Relaxed structures: AgCu2Al

One point defect at a time was put into AgCu2Al: Cu-on-Al antisite; Ag vacancy. The perfect cell has 36 atoms. Its lattice was held, and the atoms relaxed.

AgCu2Al (P3m1), relaxed in PBE (VASP):
{"group": "P3m1", "cell": {"a": 2.793, "c": 8.574}, "sites": [["Ag", "1b", "1/3", "2/3", 0.7541], ["Al", "1a", 0, 0, 0.4824], ["Cu", "1a", 0, 0, 0.0163], ["Cu", "1c", "2/3", "1/3", 0.2472]]}

A neutral Cu-on-Al antisite in AgCu2Al (P3m1), 36-atom cell, relaxed in PBE (VASP):
{"group": "R3m", "cell": {"a": 8.379, "c": 25.723}, "sites": [["Ag", "9b", 0.1107, 0.5553, 0.2507], ["Ag", "9b", 0.111, 0.2219, 0.9188], ["Ag", "9b", 0.1111, 0.2222, 0.2511], ["Al", "3a", 0, 0, 0.1607], ["Al", "3a", 0, 0, 0.4937], ["Al", "18c", 0.0059, 0.3392, 0.4941], ["Cu", "3a", 0, 0, 0.0061], ["Cu", "3a", 0, 0, 0.3391], ["Cu", "3a", 0, 0, 0.6711], ["Cu", "3a", 0, 0, 0.8281], ["Cu", "9b", 0.2194, 0.1097, 0.7485], ["Cu", "9b", 0.2214, 0.4427, 0.7493], ["Cu", "9b", 0.2214, 0.4428, 0.0828], ["Cu", "18c", 0.0002, 0.3342, 0.0055]]}

A neutral Ag vacancy in AgCu2Al (P3m1), 36-atom cell, relaxed in PBE (VASP):
{"group": "R3m", "cell": {"a": 8.379, "c": 25.723}, "sites": [["Ag", "3a", 0, 0, 0.0305], ["Ag", "3a", 0, 0, 0.3619], ["Ag", "18c", 0, 0.326, 0.6957], ["Al", "9b", 0.2202, 0.1101, 0.6055], ["Al", "9b", 0.2212, 0.4424, 0.6066], ["Al", "9b", 0.2215, 0.1107, 0.272], ["Cu", "9b", 0.1096, 0.5548, 0.8602], ["Cu", "9b", 0.1097, 0.5548, 0.1925], ["Cu", "9b", 0.1099, 0.2198, 0.861], ["Cu", "9b", 0.2158, 0.1079, 0.7824], ["Cu", "9b", 0.2201, 0.4403, 0.7834], ["Cu", "9b", 0.2215, 0.4431, 0.1155]]}
